Magnetic moments of Ni9HgTl2 (I4mm)

The starting structure is that of Pd9Tl2Pb (I4mm), with Pd replaced by Ni, and Pb replaced by Hg.

Method
VASP relaxed the atoms and the lattice in PBE, with PBE PAW potentials (Ni_pv, Hg, Tl_d), a 520 eV cutoff, Gaussian smearing of 0.1 eV and 7×7×7 k-points along the computed cell's own vectors. The spins are collinear and spin–orbit coupling is left out, so no moment has an orbital part. An atom's moment is the part within a sphere round it, so the atoms' moments needn't add up to the cell's. In a test, a search of spin orders like the one below ended with antiparallel spins for three in four known antiferromagnets, and with parallel ones for seven in eight ferromagnets.

Computing times, on virtual CPUs of a shared Intel Xeon server
Method | k-points | Work | Runs | Total CPU time
PBE (VASP) | 7×7×7 | 1 cell of 12 atoms, relaxed | 6 | 21 h
A total includes any relaxation, mostly from another method's geometry, and further runs for band edges, spin states, other properties or references, whose cells and meshes can differ.

The PBE formation energy is against the pure elements, each relaxed by the same method, and has no fitted corrections. In a test on known compounds, such values lay typically 0.05 eV per atom from measured enthalpies, and over 0.18 in one case of ten.

Structure
The crystal is tetragonal (I4mm). Its 12-atom cell in extended XYZ format, in Å:
12
Lattice="0 -3.7882 0 -3.7882 0 0 1.8941 -1.8941 -11.1827" pbc="T T T"
Ni -1.894 -3.788 -1.891
Ni 0 -1.894 -1.891
Ni 0 -1.894 -9.314
Ni -1.894 -3.788 -9.314
Ni -1.894 -1.894 -0.012
Ni -1.894 -3.788 -5.572
Ni 0 -1.894 -5.572
Ni -1.894 -1.894 -3.728
Ni 0 -3.788 -7.426
Hg 0 -3.788 -3.74
Tl -1.894 -1.894 -7.44
Tl 0 -3.788 -0.013

Spin moments in μB, in the same order of atoms:
PBE: 0.30 0.30 0.20 0.20 0.25 0.20 0.20 0.32 0.15 −0.01 −0.01 −0.02

Results
Net spin moment of the 12-atom cell: PBE gives 1.93 μB
Formation energy: PBE gives 0.222 eV/atom
Volume: PBE gives 13.37 Å³ per atom

In PBE the state given has parallel spins, and no gap or one of under 0.1 eV. Its spins started with sizes of 1.5 μB on Ni. The crystal was first relaxed from a start with parallel spins, and two other patterns of signs were then tried at that geometry. The first state is the one given. The nearest other had antiparallel spins that cancel, and lay within 1 meV per atom of Ni of it, above or below. So small a difference leaves the true order open. The relaxation kept the symmetry of the atoms and their starting spins. Any distortions of under 0.02 Å were then averaged out.

As the formation energy is positive, the crystal is unstable against its elements in this method.